La4Zn2Al (R-3m)

La4Zn2Al was built from Ca4Zn2Al (R-3m) by replacing Ca by La.

Our DFT code relaxed the cell in r2SCAN, with our DFT code's soft PAW datasets, plane waves to 500 eV, Gaussian smearing of 0.1 eV. A copy was also relaxed with the hybrid HSE06 (our DFT code), PBEsol (our DFT code) and the machine-learned potential PET-OMat-S.

Computing times, on virtual CPUs of a shared AMD EPYC server
Method | k-points | One run
r2SCAN (our DFT code) | 9×9×9 | 1.8 min on 1 CPU
r2SCAN (VASP) | 9×9×9 | not given
PBEsol (our DFT code) | 9×9×9 | 56 s on 1 CPU
TM (VASP) | 9×9×9 | not given
r2SCAN+SOC (our DFT code) | 9×9×9 | 2.2 min on 2 CPUs
HSE06 (our DFT code) | 9×9×9 | 80 s on 16 CPUs
HISS (our DFT code) | 9×9×9 | 82 s on 16 CPUs
PET-OMat-S | n/a | under 1 s on 1 CPU
One run is the wall time to compute the 7-atom cell from scratch, at fixed geometry with those k-points, plus any analysis of its bands, orbitals and charges, which differs between methods.

HSE06 tends to make a metal's bands too wide and its moments too large, so a GGA is often nearer to measurement. The density of states is a broadened average over interpolated bands, and can be 20% or more from the value at the Fermi level itself.

Method | Formation energy (eV/atom) | Volume per atom (Å³) | Bulk modulus (GPa) | Density of states within 0.4 eV of E_F (states/eV per atom)
r2SCAN | −0.241 | 28.94 | n/a | 1.01
HSE06 | −0.247 | 29.50 | n/a | 0.89
PBEsol | −0.186 | 27.38 | n/a | 1.05
PET-OMat-S | −0.215 | 29.14 | 37 | n/a

It has no band gap in r2SCAN, and the states at the Fermi level are mainly La d. It has none in HSE06 or HISS either.

At 0 K, PET-OMat-S finds no imaginary vibration in a supercell of 56 atoms.

The crystal is trigonal, R-3m (No. 166, hexagonal axes), with a = 5.253 Å, c = 25.423 Å. Its sites are Al 3a (0, 0, 0); La 6c (0, 0, 0.1302), 6c (0, 0, 0.3825); Zn 6c (0, 0, 0.2558).